Relaxed structures from a DFT study of Ta on Pb's site in PbZrO3 (Pbam)

They can include metastable forms and reference structures, such as a clean host or a free molecule. Learned potentials proposed many of the starting structures, and made any amorphous part.

A periodic cell (O48Pb15TaZr16, charge +3), relaxed in r2SCAN:
80
Lattice="-5.9157 0 8.2202 5.9157 0 8.2202 0 11.8259 0" pbc="T T T"
O 0.535 2.575 1.346
O -0.069 8.936 1.628
O -0.035 0.116 1.816
O -0.051 5.773 2.112
Zr -1.37 7.339 2.075
O 1.268 10.162 4.046
O -1.222 1.814 4.075
O 1.576 4.082 4.056
Pb 1.796 7.287 4.12
O -1.633 7.761 4.097
Pb -1.747 4.397 4.219
Pb 1.188 1.464 4.276
Pb -1.293 10.26 4.363
O -3.033 5.99 5.785
O 2.867 6.03 5.831
O -2.893 11.786 5.841
O -0.034 0.002 5.868
O 2.802 0.115 5.943
O -0.058 5.845 5.995
Zr 4.247 1.442 6.054
Zr 1.454 4.431 6.132
Zr -1.563 1.44 6.17
Zr -4.445 4.363 6.239
Zr -1.439 7.338 6.175
Zr 1.491 10.323 6.161
Zr -4.412 10.389 6.167
O 0.29 2.738 6.297
O -2.614 3.213 6.255
O 3.25 3.184 6.3
O -0.222 9.038 6.269
O 2.88 8.848 6.449
O -3.072 8.877 6.496
Ta -5.436 1.114 8.219
O -1.267 1.255 8.215
O 4.47 1.269 8.221
Pb 1.176 1.446 8.214
Pb -1.625 4.38 8.211
Pb 4.211 4.398 8.216
O 1.783 4.72 8.218
O -3.957 4.825 8.215
O -1.684 7.054 8.218
O 4.138 7.072 8.217
Pb 1.812 7.328 8.218
Pb -4.212 7.437 8.217
Pb 4.385 9.996 8.219
Pb -1.336 10.264 8.22
O 1.214 10.655 8.218
O -4.327 11.306 8.218
O -3.069 8.882 9.935
O 2.879 8.847 9.984
O 0.295 2.734 10.136
O 3.253 3.18 10.137
O -2.596 3.231 10.181
Zr -4.434 4.374 10.197
O -0.224 9.037 10.162
Zr -1.565 1.445 10.26
Zr 1.455 4.429 10.3
Zr -1.438 7.337 10.261
Zr 1.485 10.316 10.277
Zr -4.41 10.389 10.267
Zr 4.236 1.429 10.383
O -0.06 5.841 10.439
O 2.792 0.113 10.498
O -0.041 0.002 10.568
O -3.037 5.997 10.647
O 2.868 6.029 10.607
O -2.9 11.795 10.594
Pb -1.299 10.264 12.077
Pb 1.182 1.462 12.16
Pb -1.743 4.401 12.217
Pb 1.794 7.279 12.323
O -1.637 7.764 12.338
O -1.228 1.819 12.356
O 1.572 4.087 12.378
O 1.259 10.165 12.389
O -0.048 5.778 14.319
Zr -1.37 7.34 14.359
O -0.03 0.117 14.614
O -0.069 8.937 14.812
O 0.48 2.583 15.068

A periodic cell (O48Pb15TaZr16, charge +1), relaxed in r2SCAN:
80
Lattice="-5.9157 0 8.2202 5.9157 0 8.2202 0 11.8259 0" pbc="T T T"
O -0.067 8.852 1.817
O 0.336 2.631 1.9
O -0.13 5.707 1.954
Zr -1.387 7.312 2.062
O -0.124 11.685 2.416
O -1.258 1.836 4.087
O 1.237 4.167 4.125
O -1.627 7.599 4.1
O 1.325 9.97 4.108
Pb 1.165 1.471 4.225
Pb 1.839 7.5 4.184
Pb -1.178 10.347 4.152
Pb -1.353 4.39 4.311
O -0.075 11.762 5.781
O -2.966 0.02 5.919
O -3.089 6.021 5.873
O 2.871 0.067 5.994
O 2.781 6.042 6.014
Zr 4.346 1.399 6.082
O -2.663 3.206 6.061
Zr -4.35 4.506 6.061
O -0.233 5.682 6.078
Zr -1.582 1.478 6.186
Zr 1.55 4.415 6.17
Zr -1.439 7.384 6.176
Zr 1.526 10.345 6.167
Zr -4.383 10.43 6.154
O 0.224 2.714 6.317
O 2.847 8.807 6.315
O 3.158 3.075 6.387
O -3.048 8.801 6.386
O -0.11 8.915 6.405
O -1.236 1.192 8.218
O 4.906 1.266 8.217
Pb 1.213 1.565 8.217
Ta -5.335 2.416 8.217
O -4.326 4.088 8.216
Pb 4.331 4.485 8.221
Pb -1.208 4.586 8.222
O 1.255 4.581 8.218
O -1.69 7.02 8.216
Pb 1.841 7.434 8.219
O 4.2 7.383 8.218
Pb -4.213 7.714 8.221
Pb 4.751 10.043 8.223
Pb -1.196 10.274 8.219
O -4.646 10.41 8.216
O 1.191 10.661 8.217
O 3.16 3.077 10.049
O -3.043 8.809 10.043
O -0.106 8.911 10.025
O 0.229 2.711 10.114
O 2.851 8.811 10.118
Zr -1.579 1.481 10.25
Zr 1.55 4.414 10.264
Zr -1.44 7.386 10.258
Zr 1.525 10.344 10.269
Zr -4.384 10.433 10.281
O 2.868 0.069 10.434
Zr 4.347 1.398 10.354
O -2.657 3.213 10.368
Zr -4.347 4.509 10.371
O -0.239 5.675 10.351
O 2.778 6.042 10.423
O -2.967 0.025 10.517
O -3.094 6.03 10.555
O -0.079 11.76 10.655
Pb -1.354 4.391 12.132
Pb 1.164 1.47 12.209
O -1.258 1.841 12.348
O 1.23 4.166 12.308
Pb 1.84 7.5 12.262
O -1.627 7.597 12.333
O 1.325 9.969 12.325
Pb -1.179 10.348 12.287
O -0.121 11.688 14.012
Zr -1.386 7.315 14.374
O 0.335 2.63 14.533
O -0.126 5.711 14.479
O -0.07 8.856 14.616

A periodic cell (O48Pb15TaZr16, charge +2, atomic moments summing to 0.7 μB), relaxed in r2SCAN:
80
Lattice="-5.9157 0 8.2202 5.9157 0 8.2202 0 11.8259 0" pbc="T T T"
O 0.304 2.653 1.453
O -0.086 8.956 1.637
O 0.056 0.136 1.818
Zr 1.404 4.316 1.979
O -0.051 5.801 2.103
Zr -1.386 7.35 2.065
O -1.212 1.791 4.089
O 1.547 4.099 4.057
Pb 1.783 7.264 4.082
O -1.636 7.766 4.093
O 1.292 10.157 4.059
Pb -1.794 4.408 4.229
Pb 1.194 1.502 4.312
Pb -1.258 10.277 4.354
O -3.025 5.974 5.795
O 2.862 6.027 5.804
O 0.002 0.016 5.88
O -2.836 11.728 5.854
O 2.871 0.1 5.978
O -0.06 5.863 5.991
Zr 4.306 1.503 6.095
Zr 1.434 4.452 6.149
Zr -1.564 1.437 6.173
O 3.207 3.194 6.249
Zr -1.441 7.351 6.17
Zr -4.382 10.353 6.161
Zr 1.533 10.352 6.154
O 0.271 2.751 6.3
O -2.663 3.181 6.259
O -0.221 9.055 6.27
O -3.087 8.819 6.469
O 2.877 8.842 6.476
Ta -5.367 0.996 8.217
O -1.228 1.23 8.217
O 4.447 1.362 8.217
Pb 1.198 1.459 8.215
Pb 4.238 4.335 8.217
Pb -1.693 4.38 8.217
O 1.758 4.707 8.217
O -4.006 4.803 8.217
O -1.7 7.047 8.218
O 4.127 7.051 8.217
Pb -4.204 7.386 8.218
Pb 1.817 7.388 8.22
Pb 4.445 10.085 8.215
Pb -1.273 10.286 8.217
O 1.21 10.654 8.217
O -4.283 11.162 8.218
O -3.085 8.819 9.97
O 2.878 8.844 9.958
O 0.275 2.748 10.134
O -2.66 3.184 10.174
O 3.212 3.198 10.188
O -0.218 9.051 10.165
Zr -1.565 1.438 10.261
Zr 4.307 1.503 10.338
Zr 1.435 4.453 10.285
Zr -1.441 7.351 10.266
Zr -4.382 10.353 10.272
Zr 1.534 10.352 10.28
O -0.064 5.858 10.444
O 2.868 0.104 10.454
O 0 0.015 10.554
O -3.027 5.976 10.641
O 2.858 6.032 10.627
O -2.838 11.731 10.584
Pb 1.192 1.503 12.118
Pb -1.258 10.277 12.078
Pb -1.793 4.411 12.207
O -1.214 1.792 12.344
O -1.637 7.765 12.343
O 1.549 4.102 12.377
Pb 1.782 7.26 12.357
O 1.294 10.156 12.375
O -0.049 5.802 14.33
Zr -1.387 7.348 14.37
Zr 1.404 4.314 14.457
O 0.055 0.133 14.618
O -0.087 8.954 14.797
O 0.303 2.651 14.978

A periodic cell (O48Pb15TaZr16, charge +3), relaxed in r2SCAN:
80
Lattice="-5.9157 0 8.2202 5.9157 0 8.2202 0 11.8259 0" pbc="T T T"
O -0.118 8.988 1.864
O 0.338 2.582 1.961
Zr -1.42 7.358 2.028
Zr 1.438 10.31 2.107
O -0.086 5.768 2.297
O -0.076 0.053 2.54
Ta 0.902 1.474 3.672
O -1.153 1.903 4.027
Pb -1.764 4.507 4.003
O 1.472 3.312 4.149
O -1.647 7.742 4.096
O 1.323 9.951 4.125
Pb 1.734 7.347 4.2
Pb -1.259 10.159 4.174
O 0.583 0.548 5.354
O 2.971 5.802 5.703
O -2.924 5.892 5.837
O 0.085 5.932 5.892
O -2.649 11.674 5.98
Zr 4.392 1.488 6.143
Zr -1.464 1.554 6.132
Zr 1.617 10.387 6.111
O 3.261 11.591 6.136
Zr 1.458 4.345 6.154
Zr -1.378 7.348 6.169
Zr -4.281 10.429 6.174
O -2.842 2.973 6.323
O -3.177 8.679 6.347
O -0.288 9.159 6.276
O 2.736 8.71 6.392
O 3.06 2.978 6.516
O -0.004 3.002 6.671
Pb -4.673 1.535 8.1
Pb 4.669 10.337 8.095
O 1.117 10.71 8.129
O -1.266 1.082 8.205
O 4.772 1.166 8.226
Pb -1.653 4.372 8.156
Pb 4.167 4.406 8.162
O -4.266 4.68 8.242
O 1.751 4.772 8.185
O 4.161 7.029 8.202
O -1.768 7.083 8.214
Pb -4.139 7.514 8.17
Pb -1.242 10.301 8.242
Pb 1.199 1.529 8.253
Pb 1.744 7.474 8.274
O -4.62 10.717 8.257
O -2.676 3.191 10.006
O 2.845 8.811 9.974
O -3.074 8.859 10.028
O -0.078 8.864 10.002
O 0.174 2.777 10.058
O 3.167 3.155 10.058
Zr 4.251 1.446 10.183
Zr -4.441 4.412 10.23
Zr 1.415 4.481 10.248
Zr 1.476 10.345 10.249
O 2.811 0.084 10.327
Zr -1.547 1.51 10.302
Zr -1.455 7.421 10.291
O -0.16 5.791 10.44
O -0.193 11.708 10.534
O 2.889 5.976 10.604
O -3.066 5.877 10.771
O -3.484 0.573 10.993
Pb -1.548 4.549 12.228
Pb 1.157 1.561 12.314
O -1.225 1.811 12.336
O 1.551 4.093 12.302
O -1.627 7.745 12.331
O 1.388 10.052 12.321
Pb 1.783 7.44 12.41
Pb -1.111 10.34 12.482
O 0.162 0.071 14.101
O 0.011 5.932 14.169
Zr 1.434 4.46 14.361
Zr -1.426 7.373 14.364
O 0.143 2.861 14.598
O -0.193 9.038 14.571

A periodic cell (O48Pb15TaZr16, charge +1), relaxed in r2SCAN:
80
Lattice="-5.9157 0 8.2202 5.9157 0 8.2202 0 11.8259 0" pbc="T T T"
O -0.24 9.149 1.896
Zr 1.417 4.641 2.047
Zr -1.45 7.442 2.049
O 0.097 2.924 2.107
Zr 1.481 10.299 2.088
O 0.043 6.052 2.236
O 0.176 0.279 2.629
Ta 1.518 1.683 2.846
O 1.657 3.755 4.047
O -1.719 1.81 4.101
Pb -1.815 4.379 4.114
O -1.665 7.776 4.111
O 1.316 9.962 4.129
Pb 1.808 7.499 4.231
Pb -1.187 10.289 4.262
O 3.049 5.744 5.772
O -2.926 5.881 5.828
Zr 1.448 4.367 6.042
O 0.04 5.881 5.951
O -2.879 11.718 5.991
O -0.001 11.806 6.016
Zr -1.475 1.441 6.097
Zr 4.404 1.48 6.147
Zr 1.56 10.414 6.144
Zr -1.412 7.328 6.151
Zr -4.372 10.349 6.172
O 3.11 11.694 6.197
O 2.696 8.638 6.314
O -0.235 9.016 6.301
O -2.795 3.097 6.372
O -3.162 8.696 6.396
O 0.04 2.924 6.561
O 2.988 2.918 6.582
Pb -4.524 1.401 8.09
Pb 1.323 1.602 8.063
Pb -1.664 4.291 8.07
Pb -1.162 10.336 8.122
Pb 4.622 10.44 8.133
O -1.408 1.14 8.241
O 4.838 1.143 8.247
Pb 4.094 4.407 8.171
O -4.206 4.719 8.248
O 1.738 4.808 8.169
O -1.767 7.062 8.217
O 4.122 7.094 8.215
Pb -4.145 7.456 8.152
Pb 1.709 7.457 8.206
O 1.221 10.505 8.213
O -4.687 10.732 8.268
O 0.087 2.925 9.938
O 3.042 3.02 9.904
O 2.718 8.666 10.084
O -3.153 8.777 10.067
O -0.18 8.985 10.09
O -2.96 2.879 10.203
Zr 1.435 4.498 10.233
Zr -1.325 1.473 10.256
Zr 4.304 1.478 10.28
Zr -1.413 7.411 10.273
Zr 1.544 10.339 10.267
O 3.065 11.709 10.291
O 0.023 5.952 10.459
O 3.012 5.87 10.598
O -0.002 11.785 10.579
O -3.108 0.208 10.731
O -2.92 5.858 10.687
O -1.288 1.81 12.347
O 1.639 4.065 12.297
Pb -1.697 4.474 12.265
Pb 1.782 7.406 12.304
O -1.646 7.737 12.339
O 1.341 9.989 12.339
Pb -1.113 10.353 12.36
Pb 1.273 1.556 12.527
O 0.02 11.805 14.046
O 0.073 5.995 14.241
Zr 1.417 4.458 14.389
Zr -1.41 7.386 14.391
O 0.08 2.924 14.48
O -0.197 9.02 14.612

A periodic cell (O48Pb15TaZr16, charge +1, atomic moments summing to 1.4 μB), relaxed in r2SCAN:
80
Lattice="-5.9157 0 8.2202 5.9157 0 8.2202 0 11.8259 0" pbc="T T T"
O -0.268 9.177 1.936
O 0.062 2.933 1.986
Zr -1.415 7.424 2.044
Zr 1.495 10.368 2.092
O 0.055 6.025 2.27
O 0.198 0.307 2.542
Ta 1.532 1.821 2.934
O -1.668 1.818 4.116
O 1.629 3.625 4.077
Pb -1.787 4.418 4.052
O -1.65 7.766 4.113
O 1.281 9.988 4.124
Pb 1.777 7.446 4.208
Pb -1.159 10.244 4.199
O 3.01 5.778 5.712
O -2.897 5.84 5.81
O 0.061 5.886 5.927
O -0.055 11.75 6.026
O -2.985 0.001 6.135
Zr -1.475 1.445 6.101
Zr 4.367 1.467 6.145
Zr 1.452 4.354 6.074
Zr 1.552 10.399 6.14
O 3.103 11.685 6.112
Zr -1.401 7.312 6.161
Zr -4.373 10.329 6.18
O 2.701 8.641 6.322
O -0.207 8.974 6.32
O -3.141 8.702 6.398
O -2.86 3.018 6.493
O 0.031 2.925 6.564
O 3.034 2.965 6.57
Pb -4.597 1.414 7.921
Pb -1.68 4.257 8.106
Pb -1.163 10.353 8.076
O 4.778 1.121 8.23
Pb 1.229 1.586 8.168
Pb 4.119 4.357 8.211
O -4.21 4.811 8.224
O 1.741 4.809 8.173
O -1.776 7.062 8.228
O 4.142 7.108 8.213
Pb -4.135 7.483 8.203
Pb 1.717 7.467 8.202
Pb 4.624 10.418 8.161
O 1.232 10.513 8.219
O -1.285 1.133 8.259
O -4.741 10.674 8.262
O 3.054 3.029 9.929
O 0.107 2.914 9.966
O -2.91 2.955 10.101
O 2.713 8.649 10.111
O -3.158 8.794 10.068
O -0.195 9.013 10.123
Zr 1.432 4.486 10.237
Zr -4.462 4.575 10.229
Zr -1.401 1.46 10.28
Zr 4.343 1.46 10.291
Zr -1.421 7.421 10.277
Zr 1.544 10.343 10.269
O 3.079 11.693 10.32
O 0.014 5.952 10.489
O 0.057 0.022 10.61
O -3.116 0.226 10.639
O 3.024 5.868 10.609
O -2.931 5.878 10.729
O 1.641 4.06 12.301
Pb -1.612 4.547 12.283
Pb 1.796 7.423 12.271
O -1.64 7.767 12.337
O 1.348 10.009 12.349
Pb 1.247 1.498 12.431
O -1.306 1.839 12.352
Pb -1.112 10.276 12.37
O 0.072 0.045 14.097
O 0.011 5.929 14.171
Zr 1.434 4.46 14.37
Zr -1.422 7.375 14.385
O 0.14 2.86 14.56
O -0.218 9.032 14.558

A periodic cell (O48Pb15TaZr16, charge -1), relaxed in r2SCAN:
80
Lattice="-5.9157 0 8.2202 5.9157 0 8.2202 0 11.8259 0" pbc="T T T"
O 0.317 2.677 1.926
O -0.202 9.03 1.911
Zr 1.471 4.429 2.07
Zr -1.424 7.398 2.08
O -0.112 5.782 2.281
O 0.167 0.184 2.686
O -1.762 1.245 4.106
Ta 0.32 1.982 4.104
O 1.52 3.674 4.106
Pb -1.56 4.295 4.111
Pb 1.774 7.455 4.107
O -1.804 7.69 4.106
O 1.549 9.951 4.108
Pb -1.26 10.62 4.112
O 0.158 0.18 5.54
O 2.855 5.911 5.724
O -0.115 5.781 5.932
O -3.233 6.155 6.03
Zr 1.469 4.427 6.143
Zr -1.427 7.399 6.135
Zr 1.545 10.412 6.108
Zr -1.549 1.531 6.164
Zr 4.411 1.483 6.174
Zr -4.374 10.37 6.199
O 3.082 11.764 6.155
O 0.315 2.678 6.286
O -2.753 3.173 6.257
O -0.201 9.027 6.3
O -2.853 11.701 6.269
O 3.236 3.144 6.402
O 2.789 8.761 6.44
O -3.063 8.822 6.545
Pb -4.171 7.428 8.081
O -1.079 1.126 8.21
O 4.838 1.125 8.226
Pb -4.647 1.484 8.231
Pb 1.267 1.477 8.198
Pb 4.232 4.474 8.155
O 1.724 4.672 8.168
O -1.755 7.001 8.214
O 4.16 7.003 8.221
Pb -1.326 10.35 8.178
O 1.1 10.727 8.169
Pb -1.683 4.473 8.278
O -4.191 4.671 8.264
Pb 4.593 10.349 8.254
O -4.816 10.731 8.265
Pb 1.747 7.425 8.354
O 2.849 8.818 9.898
O 0.232 2.781 10.02
O -2.681 3.143 10.03
O -3.129 8.762 9.995
O -0.113 8.914 10.085
O 3.161 3.169 10.172
Zr 1.542 10.371 10.232
O 3.059 11.707 10.161
Zr -1.508 1.484 10.26
Zr 4.367 1.531 10.269
Zr 1.423 4.465 10.277
O -0.217 5.762 10.325
Zr -1.475 7.414 10.267
Zr -4.372 10.413 10.326
O -2.829 11.757 10.281
O 2.688 6.148 10.403
O 0.051 0.007 10.682
O -3.06 5.912 10.711
Pb 1.156 1.527 12.325
O -1.264 1.84 12.327
O 1.257 4.225 12.327
Pb -1.547 4.474 12.332
Pb 1.754 7.364 12.323
O -1.681 7.725 12.328
O 1.468 10.033 12.327
Pb -1.102 10.379 12.32
O 0.051 0.006 13.974
O -0.22 5.759 14.325
Zr 1.424 4.467 14.376
Zr -1.474 7.415 14.388
O 0.233 2.784 14.637
O -0.107 8.908 14.576

A periodic cell (O48Pb15TaZr16, atomic moments summing to 0.8 μB), relaxed in r2SCAN:
80
Lattice="-5.9157 0 8.2202 5.9157 0 8.2202 0 11.8259 0" pbc="T T T"
O -0.236 9.153 1.883
Zr 1.439 4.568 2.014
Zr -1.419 7.421 2.051
Zr 1.486 10.356 2.101
O -0.095 3.032 2.188
O 0.064 6.059 2.273
O 0.191 0.325 2.587
Ta 1.508 1.837 2.781
O -1.789 1.788 4.116
O 1.697 3.682 4.058
Pb -1.76 4.366 4.075
O -1.67 7.777 4.107
O 1.321 9.985 4.128
Pb 1.793 7.457 4.19
Pb -1.187 10.302 4.262
O 3.029 5.757 5.745
O -2.921 5.877 5.797
O 0.048 5.882 5.92
O -2.844 11.653 5.961
O -0.008 11.795 6.009
Zr -1.474 1.431 6.105
Zr 1.452 4.359 6.053
Zr -1.418 7.31 6.147
Zr 1.565 10.412 6.142
Zr 4.417 1.471 6.153
Zr -4.379 10.344 6.176
O 3.099 11.705 6.182
O 2.706 8.648 6.328
O -0.249 9.009 6.297
O -2.809 3.085 6.407
O -3.181 8.678 6.389
O 0.042 2.914 6.553
O 2.992 2.912 6.597
Pb -4.512 1.425 8.034
Pb 1.346 1.618 8.118
Pb -1.667 4.251 8.109
Pb -1.16 10.324 8.114
O -1.458 1.15 8.236
O 4.83 1.141 8.243
Pb 4.117 4.365 8.193
O -4.205 4.732 8.224
O 1.733 4.809 8.153
O -1.771 7.069 8.213
O 4.135 7.092 8.213
Pb -4.153 7.459 8.181
Pb 1.728 7.461 8.201
Pb 4.638 10.412 8.155
O 1.222 10.488 8.213
O -4.696 10.722 8.263
O 2.985 2.963 9.845
O 0.114 2.904 9.911
O 2.718 8.651 10.08
O -3.145 8.817 10.061
O -0.193 8.99 10.092
O -2.794 3.036 10.203
Zr 1.438 4.479 10.226
Zr -1.367 1.456 10.263
Zr 4.336 1.469 10.289
Zr -1.425 7.401 10.272
Zr 1.543 10.327 10.266
O 3.055 11.699 10.317
O 0.01 5.937 10.439
O 3.038 5.831 10.586
O 0.03 11.806 10.595
O -3.137 0.262 10.667
O -2.956 5.915 10.706
Pb -1.692 4.438 12.223
O 1.634 4.041 12.285
Pb 1.795 7.402 12.308
O -1.628 7.751 12.336
O 1.331 9.961 12.338
O -1.29 1.823 12.352
Pb -1.12 10.322 12.354
Pb 1.285 1.502 12.46
O 0.016 11.794 14.014
O 0.091 6.01 14.23
Zr 1.423 4.452 14.362
Zr -1.416 7.368 14.381
O 0.059 2.949 14.528
O -0.214 9.019 14.612

A periodic cell (O48Pb15TaZr16, charge +2, atomic moments summing to 0.5 μB), relaxed in r2SCAN:
80
Lattice="-5.9157 0 8.2202 5.9157 0 8.2202 0 11.8259 0" pbc="T T T"
O -0.099 9.007 1.893
O 0.315 2.598 1.967
Zr -1.394 7.378 2.02
O -0.065 5.787 2.285
O -0.047 0.068 2.539
Ta 0.859 1.505 3.709
O -1.196 1.902 4.033
Pb -1.768 4.553 4.019
O 1.448 3.347 4.15
O -1.666 7.73 4.084
O 1.439 9.98 4.105
Pb -1.201 10.14 4.14
Pb 1.736 7.397 4.16
O 0.54 0.537 5.375
O 2.975 5.802 5.714
O -2.922 5.884 5.813
O 0.065 5.919 5.888
O -2.684 11.692 6.014
Zr -1.476 1.544 6.13
Zr 4.386 1.473 6.13
Zr 1.447 4.364 6.147
Zr -4.289 10.413 6.149
Zr 1.602 10.376 6.137
O 3.261 11.584 6.122
Zr -1.364 7.381 6.183
O -0.2 9.082 6.158
O -2.849 2.975 6.358
O -3.166 8.677 6.354
O 2.744 8.707 6.412
O 3.058 2.976 6.499
O -0.006 3.003 6.654
Pb -4.686 1.541 8.07
Pb 4.156 4.397 8.144
Pb 4.699 10.321 8.118
O 1.128 10.694 8.15
O -1.211 1.092 8.193
O 4.773 1.147 8.217
Pb -1.647 4.354 8.162
O -4.26 4.689 8.241
O 1.742 4.781 8.18
O 4.163 7.037 8.196
O -1.762 7.057 8.214
Pb -4.158 7.504 8.177
O -4.654 10.688 8.242
Pb 1.182 1.542 8.264
Pb 1.754 7.472 8.254
Pb -1.398 10.442 8.397
O 0.153 2.797 10.042
O 3.139 3.125 10.023
O -2.693 3.152 9.985
O -3.152 8.73 10.021
O 2.84 8.784 9.969
O -0.141 8.927 10.088
Zr 4.255 1.447 10.17
Zr -4.441 4.409 10.226
Zr 1.496 10.337 10.225
O 2.877 0.036 10.349
Zr -1.607 1.449 10.312
Zr 1.409 4.469 10.251
Zr -1.463 7.413 10.278
Zr -4.373 10.393 10.33
O -0.149 5.802 10.454
O 2.911 5.956 10.596
O -0.047 11.81 10.585
O -3.046 5.836 10.782
O -3.506 0.654 11.12
Pb 1.145 1.489 12.231
Pb -1.552 4.519 12.211
O -1.225 1.811 12.331
O 1.556 4.099 12.3
O -1.669 7.754 12.329
O 1.422 10.047 12.316
Pb 1.804 7.426 12.399
Pb -1.117 10.305 12.455
O 0.173 0.084 14.086
O 0.008 5.928 14.162
Zr 1.433 4.452 14.352
Zr -1.432 7.36 14.354
O -0.2 9.035 14.541
O 0.118 2.882 14.638

A periodic cell (O48Pb15TaZr16, charge +1), relaxed in r2SCAN:
80
Lattice="-5.9157 0 8.2202 5.9157 0 8.2202 0 11.8259 0" pbc="T T T"
O -0.057 2.939 1.705
O -0.073 8.927 1.964
Zr -1.442 1.458 2.058
Zr -1.373 7.33 2.062
O -0.233 11.634 2.069
O -0.074 5.759 2.181
O 1.604 3.356 4.038
Pb -1.12 10.094 4.009
O -1.836 1.796 4.08
Pb 1.803 7.415 4.121
O -1.659 7.679 4.096
O 1.275 10.031 4.088
Pb -1.626 4.429 4.241
Ta 2.086 1.526 4.617
O 0.512 0.686 5.42
O 3.026 5.751 5.739
O 3.001 0.021 5.751
O 0.181 6.077 5.837
O -2.757 5.746 5.921
Zr -1.361 1.553 6.114
O -0.335 3.353 6.121
Zr -4.346 10.341 6.142
Zr -4.456 4.442 6.202
Zr 1.442 4.449 6.189
Zr -1.334 7.414 6.202
O -0.189 9.119 6.163
Zr 1.558 10.295 6.167
O 2.686 2.622 6.257
O -3.183 8.622 6.268
O 2.8 8.756 6.288
O -2.844 11.786 6.289
O -2.992 2.854 6.56
O -1.002 1.289 8.136
Pb -1.691 4.375 8.086
O 1.349 10.767 8.148
O 4.255 1.167 8.211
Pb -4.09 1.278 8.205
O 1.471 4.576 8.162
O -4.276 4.806 8.233
O -1.731 7.088 8.221
O 4.299 7.181 8.195
O -4.681 10.362 8.202
Pb -4.143 7.59 8.282
Pb 1.613 1.462 8.383
Pb 4.732 10.252 8.393
Pb -1.585 10.719 8.388
Pb 4.438 4.36 8.539
Pb 1.806 7.427 8.465
O -2.872 2.946 9.758
O 3.038 3.071 9.973
O 2.953 8.932 9.979
O 0.104 8.714 10.069
O -3.033 8.867 10.097
Zr -4.412 4.319 10.237
Zr 1.449 10.352 10.228
Zr -1.532 1.466 10.311
O 0.134 2.727 10.336
Zr 1.419 4.415 10.283
O 2.834 6.022 10.296
Zr -1.397 7.402 10.274
Zr -4.335 10.506 10.333
O 2.636 0.254 10.397
O -0.125 5.776 10.497
O -0.336 11.59 10.507
O -3.026 5.8 10.726
O -3.534 0.504 11.221
Pb 1.65 1.56 12.201
O 1.744 4.089 12.341
Pb -1.478 4.573 12.322
O -1.643 7.674 12.311
O 1.405 10.078 12.304
O -1.777 1.865 12.418
Pb 1.748 7.466 12.481
Pb -1.2 10.316 12.537
O 0.134 6.012 14.064
O 0.007 11.792 14.097
Zr -1.393 7.361 14.378
O -0.147 8.97 14.406
Zr -1.267 1.483 14.506
O -0.142 3.144 14.541

A periodic cell (O48Pb15TaZr16, charge -1), relaxed in r2SCAN:
80
Lattice="-5.9157 0 8.2202 5.9157 0 8.2202 0 11.8259 0" pbc="T T T"
O 0.312 0.347 2.035
Zr 1.493 4.316 2.107
Zr -1.46 7.386 2.085
Zr 1.474 10.349 2.068
O 0.067 5.972 2.355
O -0.15 9.078 2.38
O 0.15 2.86 2.675
Ta 0.299 0.974 4.111
O -1.768 1.769 4.105
Pb -1.428 4.205 4.108
O 1.935 4.755 4.11
Pb 1.448 7.041 4.09
O -1.913 7.234 4.104
Pb -1.552 10.408 4.114
O 1.449 11.043 4.108
O 0.157 2.855 5.533
O -0.154 9.083 5.838
O 0.069 5.974 5.863
Zr 1.494 4.318 6.108
Zr -1.456 7.385 6.123
Zr 1.477 10.351 6.15
O 0.314 0.345 6.186
Zr -1.549 1.414 6.163
Zr 4.387 1.399 6.196
Zr -4.382 4.398 6.215
Zr 4.443 7.312 6.178
Zr -4.4 10.282 6.18
O -2.863 11.718 6.218
O -2.784 3.134 6.392
O 3.094 3.052 6.367
O 2.869 8.866 6.399
O 2.958 5.942 6.48
O -2.953 5.974 6.549
O -3.119 8.749 6.46
O 3.127 11.707 6.487
Pb 4.373 4.226 8.141
Pb 4.445 10.034 8.062
Pb -4.622 1.204 8.226
Pb 1.293 1.21 8.214
O -1.055 1.78 8.211
O 4.861 1.766 8.224
O 1.12 4.433 8.151
Pb -4.285 7.156 8.19
Pb 1.624 7.157 8.236
O -1.193 7.585 8.207
O 4.748 7.587 8.229
O -4.766 10.516 8.232
O 1.147 10.514 8.203
Pb -1.532 4.213 8.296
O -4.771 4.439 8.281
Pb -1.471 10.031 8.372
O 2.972 5.964 9.855
O -2.796 11.715 9.941
O 3.12 3.125 10.024
O -2.972 5.958 9.986
O 2.803 8.749 9.966
O -2.817 3.058 10.079
O -3.041 8.877 10.059
Zr -1.532 1.397 10.24
Zr 1.532 4.403 10.218
O 3.048 11.723 10.21
O 0.185 0.24 10.304
Zr 4.367 1.416 10.266
Zr -1.472 7.311 10.262
Zr 1.518 10.28 10.252
O 0.146 6.072 10.43
O -0.241 9.12 10.355
O 0.007 3.092 10.56
Pb 1.166 1.257 12.326
O -1.472 1.568 12.327
Pb -1.321 4.086 12.324
O 1.808 4.712 12.324
Pb 1.531 7.066 12.34
O -1.66 7.582 12.331
Pb -1.249 10.057 12.325
O 1.222 10.495 12.325
O 0.006 3.091 14.092
O 0.145 6.071 14.222
O 0.193 0.244 14.348
O -0.245 9.123 14.299
